Relaxed structures: La4RuIr

Films of La4RuIr were cut with (010) or (100) faces. Each has the bulk's composition, and bare surfaces. Indices refer to the conventional cell of the ordered crystal (Cmmm). On the tetragonal axes of the simpler crystal in which Ru and Ir aren't told apart, (010) is of the type {110} and (100) is of the type {110}. The in-plane lattice was held at the bulk's, and all atoms relaxed.

La4RuIr (Cmmm), relaxed in PBEsol:
{"group": "Cmmm", "cell": {"a": 9.418, "b": 9.464, "c": 4.255}, "sites": [["Ir", "2c", 0, 0.5, 0.5], ["La", "4g", 0.2005, 0.5, 0], ["La", "4j", 0, 0.1958, 0.5], ["Ru", "2a", 0, 0, 0]]}

La4RuIr (Cmmm), relaxed in r2SCAN+SOC:
{"group": "Cmmm", "cell": {"a": 9.541, "b": 9.596, "c": 4.315}, "sites": [["Ir", "2c", 0, 0.5, 0.5], ["La", "4g", 0.199, 0.5, 0], ["La", "4j", 0, 0.1946, 0.5], ["Ru", "2a", 0, 0, 0]]}

The (010) surface of La4RuIr (Cmmm), 14.2 Å film, relaxed in r2SCAN:
18
Lattice="4.3121 0 0 0 9.5457 0 0 0 26.1696" pbc="T T F"
La 2.156 4.773 6.501
Ru 0 4.773 8.159
La 0 1.864 8.322
La 0 7.682 8.322
Ir 2.156 0 8.409
La 2.156 4.773 10.175
La 2.156 0 11.192
Ru 0 0 13.085
La 0 2.841 13.085
Ir 2.156 4.773 13.085
La 0 6.705 13.085
La 2.156 0 14.977
La 2.156 4.773 15.995
Ir 2.156 0 17.761
La 0 1.864 17.847
La 0 7.682 17.847
Ru 0 4.773 18.01
La 2.156 4.773 19.669

The (010) surface of La4RuIr (Cmmm), 14.2 Å film, relaxed in PBEsol:
18
Lattice="4.2545 0 0 0 9.4182 0 0 0 26.1696" pbc="T T F"
La 2.127 4.709 6.582
Ru 0 4.709 8.243
La 0 1.854 8.416
La 0 7.564 8.416
Ir 2.127 0 8.458
La 2.127 4.709 10.228
La 2.127 0 11.211
Ru 0 0 13.085
La 0 2.794 13.085
Ir 2.127 4.709 13.085
La 0 6.624 13.085
La 2.127 0 14.959
La 2.127 4.709 15.942
Ir 2.127 0 17.712
La 0 1.854 17.754
La 0 7.564 17.754
Ru 0 4.709 17.926
La 2.127 4.709 19.587

The (010) surface of La4RuIr (Cmmm), 14.2 Å film, relaxed in r2SCAN+SOC:
18
Lattice="4.3153 0 0 0 9.5409 0 0 0 26.1696" pbc="T T F"
La 2.158 4.77 6.501
Ru 0 4.77 8.153
La 0 1.857 8.316
La 0 7.684 8.316
Ir 2.158 0 8.404
La 2.158 4.77 10.172
La 2.158 0 11.197
Ru 0 0 13.085
La 0 2.845 13.085
Ir 2.158 4.77 13.085
La 0 6.696 13.085
La 2.158 0 14.973
La 2.158 4.77 15.997
Ir 2.158 0 17.766
La 0 1.857 17.854
La 0 7.684 17.854
Ru 0 4.77 18.017
La 2.158 4.77 19.668

The (100) surface of La4RuIr (Cmmm), 14.1 Å film, relaxed in r2SCAN:
18
Lattice="4.3121 0 0 0 9.5919 0 0 0 26.1958" pbc="T T F"
La 0 0 6.506
Ir 2.156 0 8.225
La 2.156 2.959 8.339
La 2.156 6.633 8.339
Ru 0 4.796 8.65
La 0 0 10.235
La 0 4.796 11.148
Ru 0 0 13.098
La 2.156 1.897 13.098
Ir 2.156 4.796 13.098
La 2.156 7.695 13.098
La 0 4.796 15.048
La 0 0 15.961
Ru 0 4.796 17.546
La 2.156 2.959 17.857
La 2.156 6.633 17.857
Ir 2.156 0 17.97
La 0 0 19.69

The (100) surface of La4RuIr (Cmmm), 14.1 Å film, relaxed in PBEsol:
18
Lattice="4.2545 0 0 0 9.4635 0 0 0 26.1958" pbc="T T F"
La 0 0 6.585
Ir 2.127 0 8.303
La 2.127 2.908 8.41
La 2.127 6.555 8.41
Ru 0 4.732 8.679
La 0 0 10.289
La 0 4.732 11.173
Ru 0 0 13.098
La 2.127 1.878 13.098
Ir 2.127 4.732 13.098
La 2.127 7.585 13.098
La 0 4.732 15.023
La 0 0 15.907
Ru 0 4.732 17.517
La 2.127 2.908 17.786
La 2.127 6.555 17.786
Ir 2.127 0 17.892
La 0 0 19.61

The (100) surface of La4RuIr (Cmmm), 14.1 Å film, relaxed in r2SCAN+SOC:
18
Lattice="4.3153 0 0 0 9.5961 0 0 0 26.1958" pbc="T T F"
La 0 0 6.508
Ir 2.158 0 8.228
La 2.158 2.961 8.341
La 2.158 6.635 8.341
Ru 0 4.798 8.65
La 0 0 10.23
La 0 4.798 11.154
Ru 0 0 13.098
La 2.158 1.895 13.098
Ir 2.158 4.798 13.098
La 2.158 7.701 13.098
La 0 4.798 15.042
La 0 0 15.966
Ru 0 4.798 17.546
La 2.158 2.961 17.855
La 2.158 6.635 17.855
Ir 2.158 0 17.968
La 0 0 19.687
